Relaxed structures from a DFT study of Ba on Mg's site in MgAl2O4 (Fd-3m)

They can include metastable forms and reference structures, such as a clean host or a free molecule. Learned potentials proposed many of the starting structures, and made any amorphous part.

A periodic cell (52 Al, 26 Mg and 104 O atoms), relaxed in r2SCAN:
182
Lattice="12.1271 4.0424 0 4.0424 0 12.1271 0 -12.1271 4.0424" pbc="T T T"
Al 6.064 2.021 0
Mg 9.095 1.011 1.011
O 1.911 -2.131 1.911
O 9.996 -2.131 1.911
O 4.152 0.11 1.911
O 12.237 0.11 1.911
Al 2.021 -4.042 2.021
Al 8.085 -2.021 2.021
Al 6.064 0 2.021
Al 12.127 2.021 2.021
O 3.933 -4.152 2.131
O 6.173 -1.911 2.131
O 7.975 -0.11 2.131
O 10.216 2.131 2.131
Mg 7.074 -5.053 3.032
Mg 3.032 -1.011 3.032
Mg 11.117 -1.011 3.032
O 6.173 -8.195 3.933
O 3.933 -5.954 3.933
O 12.017 -5.954 3.933
O 2.131 -4.152 3.933
O 10.216 -4.152 3.933
O 7.975 -1.911 3.933
O 6.173 -0.11 3.933
O 12.017 2.131 3.933
Al 8.085 -8.085 4.042
Al 2.021 -6.064 4.042
Al 10.106 -6.064 4.042
Al 4.042 -4.042 4.042
Al 12.127 -4.042 4.042
Al 6.063 -2.021 4.042
Al 8.085 0 4.042
Al 10.106 2.021 4.042
O 4.152 -10.216 4.152
O 1.911 -7.975 4.152
O 9.996 -7.975 4.152
O 8.195 -6.173 4.152
O 5.954 -3.933 4.152
O 4.152 -2.131 4.152
O 12.237 -2.131 4.152
O 1.911 0.11 4.152
O 9.996 0.11 4.152
O 8.195 1.911 4.152
Mg 1.011 -11.117 5.053
Mg 5.053 -7.074 5.053
Mg 9.095 -3.032 5.053
Mg 5.053 1.011 5.053
Mg 13.138 1.011 5.053
O 5.954 -10.216 5.954
O 8.195 -7.975 5.954
O 1.911 -6.173 5.954
O 9.996 -6.173 5.954
O 4.152 -3.933 5.954
O 12.237 -3.933 5.954
O 5.954 -2.131 5.954
O 8.195 0.11 5.954
O 9.996 1.911 5.954
Al 4.042 -10.106 6.064
Al 2.021 -8.085 6.064
Al 10.106 -8.085 6.064
Al 8.085 -6.064 6.064
Al 6.064 -4.042 6.064
Al 4.042 -2.021 6.064
Al 12.127 -2.021 6.064
Al 2.021 0 6.064
Al 10.106 0 6.064
Al 8.085 2.021 6.064
O 2.131 -9.996 6.173
O 3.933 -8.195 6.173
O 12.017 -8.195 6.173
O 6.173 -5.954 6.173
O 7.975 -4.152 6.173
O 2.131 -1.911 6.173
O 10.216 -1.911 6.173
O 3.933 -0.11 6.173
O 12.017 -0.11 6.173
Mg 7.074 -9.095 7.074
Mg 3.032 -5.053 7.074
Mg 11.117 -5.053 7.074
Mg 7.074 -1.011 7.074
O 3.933 -9.996 7.975
O 2.131 -8.195 7.975
O 10.216 -8.195 7.975
O 7.975 -5.954 7.975
O 6.173 -4.152 7.975
O 3.933 -1.911 7.975
O 12.017 -1.911 7.975
O 10.216 -0.11 7.975
Al 2.021 -10.106 8.085
Al 4.042 -8.085 8.085
Al 12.127 -8.085 8.085
Al 6.064 -6.064 8.085
Al 8.085 -4.042 8.085
Al 10.106 -2.021 8.085
Al 4.042 0 8.085
Al 12.127 0 8.085
Al 14.148 2.021 8.085
O 5.954 -7.975 8.195
O 4.152 -6.173 8.195
O 12.237 -6.173 8.195
O 9.996 -3.933 8.194
O 8.195 -2.131 8.194
O 5.954 0.11 8.194
O 14.039 0.11 8.194
O 12.237 1.911 8.194
Mg 9.095 -7.074 9.095
Mg 5.053 -3.032 9.095
Mg 13.138 -3.032 9.095
Mg 9.095 1.011 9.095
O 4.152 -7.975 9.996
O 12.237 -7.975 9.996
O 5.954 -6.173 9.996
O 14.039 -6.173 9.996
O 8.195 -3.933 9.996
O 9.996 -2.131 9.996
O 4.152 0.11 9.996
O 12.237 0.11 9.996
O 14.039 1.911 9.996
Al 6.064 -8.085 10.106
Al 4.042 -6.064 10.106
Al 12.127 -6.064 10.106
Al 10.106 -4.042 10.106
Al 8.085 -2.021 10.106
Al 6.064 0 10.106
Al 14.148 0 10.106
Al 12.127 2.021 10.106
O 6.173 -9.996 10.216
O 7.975 -8.195 10.216
O 10.216 -5.954 10.216
O 3.933 -4.152 10.216
O 12.017 -4.152 10.216
O 6.173 -1.911 10.216
O 14.258 -1.911 10.216
O 7.975 -0.11 10.216
O 10.216 2.131 10.216
Mg 3.032 -9.095 11.116
Mg 11.117 -9.095 11.116
Mg 7.074 -5.053 11.116
Mg 11.117 -1.011 11.117
Mg 15.159 3.032 11.117
O 7.975 -9.996 12.017
O 6.173 -8.195 12.017
O 14.258 -8.195 12.017
O 3.933 -5.954 12.017
O 12.017 -5.954 12.017
O 10.216 -4.152 12.017
O 7.975 -1.911 12.017
O 6.173 -0.11 12.017
O 14.258 -0.11 12.017
O 12.017 2.131 12.017
Al 6.064 -10.106 12.127
Al 8.085 -8.085 12.127
Al 10.106 -6.064 12.127
Al 4.042 -4.042 12.127
Al 12.127 -4.042 12.127
Al 6.064 -2.021 12.127
Al 14.148 -2.021 12.127
Al 8.085 0 12.127
O 4.152 -10.216 12.237
O 9.996 -7.975 12.237
O 8.195 -6.173 12.237
O 5.954 -3.933 12.237
O 14.039 -3.933 12.237
O 4.152 -2.131 12.237
O 12.237 -2.131 12.237
O 9.996 0.11 12.237
Mg 5.053 -7.074 13.138
Mg 13.138 -7.074 13.138
Mg 9.095 -3.032 13.138
O 5.954 -10.216 14.038
O 8.195 -7.975 14.038
O 9.996 -6.173 14.038
O 12.237 -3.933 14.039
Al 4.042 -10.106 14.148
Al 10.106 -8.085 14.148
Al 8.085 -6.064 14.148
Al 14.148 -4.042 14.148
O 3.933 -8.194 14.258
O 12.017 -8.195 14.258
O 6.173 -5.954 14.258
O 14.258 -5.954 14.258
Mg 7.074 -9.095 15.159

A periodic cell (52 Al, 1 Ba, 25 Mg and 104 O atoms, charge +3, atomic moments summing to 0.9 μB), relaxed in r2SCAN:
182
Lattice="12.1271 4.0424 0 4.0424 0 12.1271 0 -12.1271 4.0424" pbc="T T T"
O 2.329 -0.281 0.46
Mg 9.108 1 1.007
O 1.93 -2.21 1.945
O 9.986 -2.123 1.905
O 12.234 0.074 1.907
Al 2.017 -4.097 2.045
Al 8.092 -2.029 2.027
Al 6.15 -0.032 2.049
O 4.212 0.146 1.973
Al 12.118 1.977 2.039
O 3.928 -4.186 2.144
O 6.175 -1.907 2.132
O 8.005 -0.121 2.14
O 10.208 2.104 2.144
Mg 7.078 -5.06 3.035
Mg 11.091 -1.011 3.034
Mg 3.04 -1.036 3.052
O 11.949 -5.848 3.848
O 2.127 -4.15 3.934
O 10.19 -4.104 3.928
O 7.967 -1.909 3.938
O 6.186 -0.103 3.933
O 6.174 -8.212 3.953
Al 8.112 -8.07 4.043
Al 2.01 -6.016 4.024
O 3.911 -5.971 3.959
Al 10.09 -6.039 4.027
Al 4.05 -4.048 4.044
Al 12.073 -3.971 3.991
Al 6.07 -2.033 4.046
O 12.017 2.102 3.965
O 4.161 -2.135 4.149
Al 8.103 -0.008 4.057
O 1.913 0.174 4.138
Al 10.104 2.001 4.055
O 4.09 -10.242 4.247
O 1.912 -7.98 4.233
O 10.016 -7.955 4.152
O 8.203 -6.16 4.168
O 5.955 -3.942 4.15
O 12.233 -2.113 4.176
O 9.999 0.099 4.178
O 8.205 1.899 4.166
Mg 5.064 -7.072 5.048
Mg 5.053 0.988 5.046
Mg 9.067 -3.019 5.065
Mg 13.13 0.982 5.075
Ba 1.209 -10.502 5.627
O 4.163 -3.923 5.943
O 5.95 -2.13 5.945
O 6.091 -10.203 5.956
O 8.225 -7.95 5.953
O 10.05 -6.156 5.963
O 1.897 -6.014 5.971
O 12.277 -3.92 5.995
O 8.188 0.114 5.96
O 9.986 1.916 5.97
Al 4.336 -10.098 6.095
O 3.847 -8.272 6.143
Al 10.114 -8.098 6.064
Al 2.044 -7.748 6.099
Al 8.101 -6.05 6.073
Al 6.065 -4.039 6.059
Al 4.044 -2.026 6.054
Al 12.064 -1.959 6.08
O 3.894 -0.1 6.146
Al 10.083 0.02 6.089
Al 8.082 2.02 6.063
Al 14.114 3.991 6.104
O 11.987 -8.278 6.231
O 6.17 -5.957 6.175
O 7.972 -4.146 6.198
O 2.123 -1.921 6.168
O 10.188 -1.91 6.201
O 11.982 -0.09 6.203
Mg 7.08 -1.025 7.04
Mg 7.171 -9.06 7.103
Mg 3.061 -4.954 7.114
Mg 11.045 -4.979 7.146
O 3.841 -10.034 7.901
O 2.084 -8.276 7.9
O 10.204 -8.203 7.995
O 7.964 -5.956 7.983
O 6.145 -4.156 7.98
O 3.934 -1.905 7.956
O 11.998 -1.906 7.985
O 10.19 -0.103 8.007
Al 4.002 0.012 8.031
Al 4.047 -8.079 8.084
Al 12.084 -8.137 8.128
O 5.917 -8.009 8.149
O 4.114 -6.209 8.15
Al 6.056 -6.065 8.065
Al 8.048 -4.034 8.105
Al 10.074 -1.996 8.115
Al 12.11 0.019 8.109
O 5.942 0.117 8.117
Al 14.148 2.021 8.106
O 12.28 -6.147 8.183
O 9.948 -3.895 8.239
O 8.152 -2.105 8.237
O 14.025 0.13 8.212
O 12.235 1.923 8.212
Al 2.04 -10.086 8.415
Mg 9.081 -7.082 9.101
Mg 5.049 -3.012 9.107
Mg 13.104 -3.027 9.104
Mg 9.063 1.016 9.117
O 4.108 -8.011 9.949
Al 6.032 0 9.919
O 4.083 0.13 9.89
O 12.225 -7.968 9.996
O 5.918 -6.206 9.959
O 8.157 -3.93 10.015
O 9.967 -2.111 10.024
O 12.239 0.123 10.006
O 14.059 1.925 10.012
Al 6.054 -8.096 10.086
O 14.015 -6.173 10.149
Al 4.015 -6.069 10.088
Al 10.074 -4.037 10.134
Al 8.074 -2.034 10.129
Al 14.146 0.012 10.111
Al 12.15 2.033 10.109
O 6.153 -9.99 10.185
O 7.954 -8.199 10.205
Al 12.065 -6.067 10.167
O 10.19 -5.957 10.216
O 3.936 -4.166 10.201
O 12 -4.164 10.215
O 14.245 -1.916 10.195
O 10.203 2.123 10.239
O 6.156 -1.873 10.286
O 7.894 -0.071 10.309
Mg 11.105 -9.104 11.132
Mg 7.071 -5.123 11.088
Mg 11.14 -1.014 11.109
Mg 15.204 3.05 11.14
Mg 3.037 -9.043 11.189
O 5.458 0.21 11.69
O 7.949 -9.999 12.017
O 6.153 -8.187 11.994
O 14.231 -8.207 12.012
O 3.913 -5.978 11.987
O 11.984 -5.962 12.038
O 10.201 -4.165 12.02
O 8.01 -1.951 12.036
O 14.26 -0.12 12.01
O 12.053 2.143 12.014
Al 6.047 -10.079 12.081
Al 8.077 -8.093 12.124
Al 10.085 -6.075 12.148
Al 4.025 -4.08 12.123
Al 12.104 -4.04 12.139
Al 14.125 -2.022 12.121
Al 10.192 2.032 12.109
O 4.156 -10.201 12.211
O 9.983 -7.985 12.243
O 8.183 -6.193 12.248
O 5.96 -4.033 12.244
O 14.003 -3.916 12.239
O 4.2 -2.165 12.246
Al 6.105 -2.222 12.16
O 12.221 -2.132 12.237
Al 8.236 -0.048 12.156
O 10.045 0.129 12.255
Mg 5.051 -7.057 13.113
Mg 13.125 -7.077 13.142
Mg 9.116 -3.077 13.176
O 5.934 -10.196 14.012
O 8.189 -7.988 14.046
O 12.212 -3.923 14.039
Al 3.999 -10.068 14.104
Al 10.105 -8.088 14.15
O 9.984 -6.184 14.059
Al 14.116 -4.02 14.14
O 3.912 -8.144 14.224
Al 8.086 -6.083 14.161
O 14.225 -5.917 14.229
O 12.007 -8.191 14.27
O 6.165 -5.989 14.279
Mg 7.076 -9.084 15.155

A periodic cell (24 Al, 1 Ba, 11 Mg and 48 O atoms, charge +2), relaxed in r2SCAN:
84
Lattice="-8.0847 -4.0424 4.0424 -4.0424 4.0424 8.0847 -4.0424 8.0847 -4.0424" pbc="T T T"
Al -4.074 5.987 -2.046
O -6.016 6.119 -1.918
Al -2.105 1.999 -0.065
O -4.159 6.162 -0.14
O -5.968 7.952 -0.148
Al -8.046 4.021 -0.042
Al -6.072 6.045 -0.041
O -3.969 1.89 0.076
O -6.187 4.146 0.087
O -8.022 5.954 0.124
Mg -7.078 9.107 0.929
Mg -7.077 0.989 0.972
Ba -10.939 5.206 1.164
O -3.977 0.094 1.865
O -10.23 1.923 1.874
O -2.134 1.874 1.862
O -8.019 4.187 1.884
O -6.123 5.944 1.871
Al -2.118 -0.047 1.973
Al -4.065 2.004 1.977
Al -6.064 4.016 1.984
Al -7.93 6.109 2.049
O -8.193 -0.122 2.106
O -5.983 2.116 2.093
O -12.392 3.788 2.116
O -4.166 3.903 2.078
O -8.126 8.038 2.146
O -9.746 6.434 2.353
Mg -5.074 -1.02 2.979
Mg -9.086 3.005 3.018
Mg -5.037 7.078 3.002
O -8.329 -1.918 3.774
O -9.997 -0.121 3.909
O -4.177 2.115 3.876
O -5.971 3.922 3.873
Al -8.095 0.029 4.006
Al -6.073 2.021 3.992
Al -4.065 4.024 3.978
O -8.132 6.201 3.97
O -9.955 8.037 3.975
O -7.973 1.895 4.129
Al -12.147 4.022 4.055
O -10.218 4.19 4.084
O -11.978 5.954 4.08
Al -8.05 8.095 4.052
O -6.154 8.179 4.138
O -7.971 9.992 4.131
O -6.17 0.07 4.168
Al -10.052 6.111 4.172
Mg -11.131 0.99 5.025
Mg -7.061 5.003 5.04
Mg -11.172 9.106 5.023
O -7.935 0.071 5.932
O -6.184 1.971 5.917
O -12.014 4.148 5.914
O -3.951 4.128 5.884
O -7.965 8.178 5.948
Al -8.109 2.021 6.029
Al -10.117 4.015 6.037
O -10.231 5.944 5.98
Al -12.143 6.047 6.03
Al -6.059 8.073 6.043
Al -6.012 0.166 6.088
O -10.008 2.115 6.118
O -8.228 3.922 6.131
O -14.019 6.121 6.087
O -5.992 6.177 6.109
O -12.25 7.954 6.135
Mg -9.122 -1.018 7.029
Mg -5.043 3.046 7.058
Mg -9.099 7.077 7.065
O -14.031 7.83 7.796
O -8.224 2.114 7.925
O -10.024 3.904 7.935
O -12.242 6.161 7.944
Al -10.124 2.005 8.037
Al -8.123 4.023 8.036
Al -14.148 5.987 8.028
O -10.236 0.095 8.126
O -12.025 1.891 8.132
O -6.216 4.127 8.152
Al -10.129 -0.045 9.986
O -10.24 1.874 9.968
Al -12.166 1.997 9.998

A periodic cell (24 Al, 1 Ba, 11 Mg and 48 O atoms, charge +2), relaxed in r2SCAN:
84
Lattice="-8.0847 -4.0424 4.0424 -4.0424 4.0424 8.0847 -4.0424 8.0847 -4.0424" pbc="T T T"
Al -2.053 4.009 -1.976
Al -4.095 6.012 -1.973
Al -6.07 8.083 -1.978
O -5.998 6.138 -1.854
O -9.81 4.457 -0.366
Al -1.994 2.029 0.02
Al -8.009 4.082 -0.023
Al -6.035 6.078 0.012
O -4.164 6.137 -0.045
O -5.981 7.97 -0.016
O -3.893 1.921 0.164
O -10.84 3.588 0.172
O -6.179 4.158 0.163
O -7.935 6.02 0.182
Mg -7.094 1.057 1.002
Mg -7.11 9.119 1.035
Ba -10.843 5.544 1.553
O -3.911 0.133 1.947
O -8.065 4.235 1.915
O -10.284 1.829 1.956
O -2.072 1.92 1.953
Al -6.008 4.026 2.034
O -6.064 5.94 1.951
O -8.22 -0.048 2.108
Al -4.001 2.026 2.053
O -5.96 2.149 2.137
O -4.131 3.923 2.141
Al -7.811 6.088 2.053
O -8.288 7.892 2.124
O -12.323 3.842 2.263
Mg -5.04 -0.983 3.03
Mg -9.13 2.998 3.04
Mg -5.01 7.103 3.064
O -10.073 7.856 3.848
O -8.215 -1.829 3.86
O -5.96 3.978 3.906
O -8.303 6.12 3.878
O -10 -0.09 3.964
Al -8.104 0.058 4.011
Al -6.053 2.095 4.028
O -4.158 2.162 3.952
Al -4.039 4.09 4.033
Al -12.179 4.007 4.118
Al -8.136 8.018 4.095
O -6.245 8.128 4.135
O -6.148 0.138 4.224
O -7.956 1.949 4.173
O -10.227 4.216 4.17
O -11.993 5.967 4.168
O -8.147 9.82 4.191
Al -10.116 6.081 4.385
Mg -11.1 9.132 5.014
Mg -11.101 1.01 5.094
Mg -7.062 5.053 5.068
O -3.891 4.224 5.893
O -7.905 0.139 5.974
O -6.135 2.105 5.981
O -12.025 4.201 5.996
O -8.025 8.104 5.975
Al -6.029 0.353 6.099
Al -8.091 2.121 6.067
Al -10.116 4.052 6.132
O -10.253 5.975 6.128
Al -12.201 6.092 6.122
O -12.178 7.973 6.121
O -9.988 2.177 6.166
O -8.22 4.001 6.182
O -14.083 6.227 6.204
O -5.963 6.185 6.165
Mg -9.1 -0.948 7.105
Mg -4.872 3.186 7.185
Mg -9.068 7.074 7.2
O -8.175 2.173 7.951
O -9.99 3.981 7.99
O -12.362 6.254 8.033
O -10.201 0.172 8.147
Al -10.099 2.09 8.071
Al -8.057 4.074 8.112
Al -14.25 5.934 8.118
O -12.001 1.948 8.17
O -6.156 4.171 8.235
O -10.19 2.02 9.909
Al -10.077 0.088 9.974
Al -12.11 2.077 10.077

A periodic cell (24 Al, 1 Ba, 11 Mg and 48 O atoms, charge +3, atomic moments summing to 0.9 μB), relaxed in r2SCAN:
84
Lattice="-8.0847 -4.0424 4.0424 -4.0424 4.0424 8.0847 -4.0424 8.0847 -4.0424" pbc="T T T"
Al -2.049 3.998 -1.988
Al -4.093 5.999 -1.987
Al -6.073 8.083 -2
O -5.988 6.138 -1.87
O -9.83 4.463 -0.272
O -4.152 6.143 -0.063
Al -2.005 2.03 0.016
Al -7.973 4.065 -0.008
Al -6.023 6.074 0
O -5.956 7.972 -0.05
O -3.894 1.923 0.166
O -10.81 3.587 0.165
O -6.161 4.162 0.157
O -7.947 6.007 0.173
Mg -7.089 1.058 1.011
Mg -7.101 9.112 1.02
Ba -10.893 5.645 1.604
O -3.906 0.137 1.947
O -10.278 1.853 1.922
O -2.06 1.918 1.948
O -8.058 4.235 1.91
O -6.062 5.947 1.934
Al -5.992 4.03 2.036
O -8.222 -0.054 2.104
Al -4 2.029 2.053
O -5.958 2.155 2.137
O -4.122 3.926 2.147
Al -7.807 6.085 2.052
O -8.29 7.893 2.113
O -12.292 3.832 2.227
Mg -5.036 -0.96 3.032
Mg -9.129 3.012 3.042
Mg -4.99 7.073 3.068
O -8.222 -1.824 3.865
O -10.006 -0.081 3.945
O -5.957 3.982 3.909
O -8.303 6.125 3.875
O -10.071 7.869 3.851
Al -8.114 0.076 4.001
Al -6.064 2.099 4.019
O -4.159 2.161 3.956
Al -4.042 4.08 4.04
Al -12.154 4.003 4.124
Al -8.133 8.02 4.076
O -6.237 8.103 4.127
O -6.158 0.14 4.226
O -7.967 1.955 4.167
O -10.227 4.225 4.174
O -11.994 5.977 4.175
O -8.113 9.843 4.153
Al -10.103 6.086 4.399
Mg -11.12 9.128 5.024
Mg -11.099 1.01 5.091
Mg -7.07 5.049 5.068
O -3.88 4.2 5.932
O -7.912 0.141 5.977
O -6.16 2.112 5.967
O -12.029 4.198 5.999
O -8.023 8.121 5.956
Al -6.028 0.375 6.097
Al -8.109 2.12 6.064
Al -10.12 4.05 6.146
O -10.258 5.983 6.137
Al -12.193 6.085 6.124
O -10 2.177 6.175
O -8.231 4.001 6.188
O -14.086 6.228 6.217
O -5.965 6.177 6.169
O -12.212 7.978 6.154
Mg -9.12 -0.938 7.109
Mg -4.956 3.16 7.146
Mg -9.051 7.077 7.194
O -8.183 2.17 7.955
O -9.997 3.97 8.007
O -12.361 6.252 8.034
Al -10.098 2.084 8.081
Al -8.066 4.075 8.114
Al -14.22 5.877 8.098
O -10.208 0.169 8.156
O -11.995 1.932 8.201
O -6.162 4.17 8.232
Al -10.076 0.067 9.955
O -10.181 1.982 9.952
Al -12.117 2.067 10.09

A periodic cell (52 Al, 1 Ba, 25 Mg and 104 O atoms, charge +3, atomic moments summing to 0.9 μB), relaxed in r2SCAN:
182
Lattice="12.1271 4.0424 0 4.0424 0 12.1271 0 -12.1271 4.0424" pbc="T T T"
Mg 9.102 0.987 1.001
O 1.881 -2.175 1.919
O 9.979 -2.147 1.908
O 12.225 0.051 1.924
O 4.084 0.193 1.876
Al 2 -4.094 2.034
Al 8.08 -2.043 2.02
Al 6.138 -0.034 2.024
O 3.907 -4.167 2.125
O 6.142 -1.906 2.112
O 7.994 -0.137 2.132
Al 12.072 1.953 2.056
O 10.177 2.088 2.165
Mg 7.069 -5.066 3.035
Mg 3.028 -1.032 3.035
Mg 11.081 -1.039 3.044
O 6.196 -8.196 3.946
O 3.906 -5.965 3.946
O 11.983 -5.897 3.862
O 2.119 -4.147 3.924
O 10.204 -4.13 3.932
O 7.947 -1.921 3.926
O 6.154 -0.111 3.907
Al 8.117 -8.068 4.038
Al 10.106 -6.059 4.034
Al 2.006 -6.021 4.018
Al 4.039 -4.044 4.035
Al 12.085 -4.002 3.996
Al 6.051 -2.038 4.033
Al 8.085 -0.02 4.049
O 11.996 2.082 3.983
O 5.939 -3.944 4.14
O 4.143 -2.132 4.14
Al 10.085 1.986 4.067
O 4.216 -10.163 4.183
O 1.916 -7.994 4.23
O 10.016 -7.97 4.164
O 8.211 -6.161 4.165
O 12.235 -2.136 4.175
O 9.985 0.08 4.174
O 1.906 0.162 4.153
O 8.19 1.883 4.168
Mg 5.059 -7.073 5.032
Mg 9.062 -3.035 5.049
Mg 5.045 0.982 5.046
Mg 13.131 0.977 5.082
Ba 1.205 -10.56 5.667
O 4.152 -3.923 5.937
O 5.94 -2.132 5.936
O 6.09 -10.226 5.962
O 8.214 -7.953 5.957
O 10.046 -6.165 5.971
O 1.898 -6.025 5.964
O 12.284 -3.949 5.991
O 8.178 0.099 5.951
O 9.979 1.897 5.974
Al 4.335 -10.086 6.065
O 3.846 -8.276 6.137
Al 10.094 -8.107 6.083
Al 2.043 -7.761 6.092
Al 8.094 -6.053 6.068
Al 6.056 -4.042 6.05
Al 4.039 -2.024 6.056
Al 12.065 -1.978 6.074
Al 10.079 -0.003 6.077
Al 8.075 2.011 6.057
Al 14.123 3.99 6.128
O 6.16 -5.96 6.166
O 7.964 -4.152 6.189
O 2.121 -1.923 6.179
O 10.19 -1.933 6.187
O 3.898 -0.105 6.162
O 11.985 -0.111 6.191
O 11.944 -8.295 6.278
Mg 7.078 -1.038 7.036
Mg 7.165 -9.073 7.102
Mg 3.06 -4.965 7.107
Mg 11.045 -4.992 7.151
O 3.839 -10.046 7.887
O 2.084 -8.292 7.892
O 10.183 -8.218 8.021
O 7.954 -5.956 7.981
O 6.136 -4.16 7.973
O 3.936 -1.912 7.966
O 11.998 -1.926 7.977
O 10.205 -0.122 7.983
Al 4.045 -8.093 8.081
O 5.912 -8.016 8.142
O 4.107 -6.221 8.145
Al 6.045 -6.07 8.057
Al 8.041 -4.04 8.099
Al 10.075 -2.011 8.106
Al 4.028 -0.004 8.071
Al 12.115 0.005 8.097
O 5.954 0.116 8.108
Al 14.15 2.013 8.109
Al 12.068 -8.156 8.154
O 12.273 -6.154 8.207
O 9.944 -3.91 8.24
O 8.158 -2.13 8.212
O 14.025 0.119 8.207
O 12.236 1.915 8.201
Al 2.042 -10.098 8.424
Mg 9.068 -7.077 9.105
Mg 5.041 -3.024 9.109
Mg 13.101 -3.048 9.098
Mg 9.115 1.047 9.056
O 4.103 -8.027 9.945
Al 6.11 0.029 9.913
O 12.228 -7.975 10.016
O 5.909 -6.21 9.952
O 8.141 -3.915 10.027
O 9.963 -2.127 10.028
O 4.205 0.113 9.982
O 12.235 0.114 9.995
O 14.059 1.913 10.01
Al 6.052 -8.099 10.077
Al 4.006 -6.088 10.083
Al 10.066 -4.039 10.135
Al 8.072 -2.015 10.1
Al 14.138 -0.007 10.108
Al 12.155 2.033 10.099
O 6.146 -9.994 10.178
O 7.946 -8.202 10.195
O 14.017 -6.181 10.16
Al 12.058 -6.071 10.172
O 10.181 -5.955 10.22
O 3.925 -4.188 10.202
O 11.992 -4.169 10.219
O 6.152 -1.851 10.25
O 14.237 -1.938 10.189
O 8.012 -0.102 10.176
O 10.227 2.134 10.219
Mg 11.097 -9.11 11.131
Mg 7.056 -5.126 11.083
Mg 11.139 -1.021 11.1
Mg 15.197 3.044 11.136
Mg 3.047 -9.061 11.202
O 6.365 0.453 11.847
O 7.956 -9.992 11.995
O 6.147 -8.189 11.98
O 14.253 -8.213 12.045
O 3.903 -6.006 11.989
O 11.97 -5.961 12.042
O 10.177 -4.152 12.024
O 14.23 -0.161 12.008
O 12.055 2.14 12.008
Al 6.052 -10.082 12.071
Al 8.072 -8.092 12.115
Al 10.072 -6.067 12.146
Al 3.99 -4.127 12.13
Al 12.092 -4.048 12.143
Al 6.021 -2.225 12.114
Al 14.111 -2.051 12.118
O 7.886 -1.831 12.052
Al 8.235 0.019 12.074
Al 10.197 2.044 12.094
O 4.156 -10.227 12.232
O 9.98 -7.979 12.236
O 8.173 -6.191 12.24
O 5.937 -4.03 12.234
O 13.999 -3.939 12.242
O 12.21 -2.149 12.235
O 10.045 0.12 12.248
O 4.075 -2.26 12.25
O 5.468 -0.45 12.348
Mg 5.05 -7.075 13.117
Mg 13.125 -7.07 13.14
Mg 9.054 -3.03 13.131
O 5.976 -10.181 13.971
O 8.191 -7.981 14.035
O 12.211 -3.938 14.043
Al 4.036 -10.097 14.127
Al 10.11 -8.081 14.143
O 9.976 -6.18 14.051
Al 14.122 -4.047 14.143
O 3.925 -8.171 14.234
Al 8.078 -6.078 14.15
O 14.249 -5.947 14.24
O 12.018 -8.188 14.264
O 6.16 -5.989 14.271
Mg 7.083 -9.077 15.145
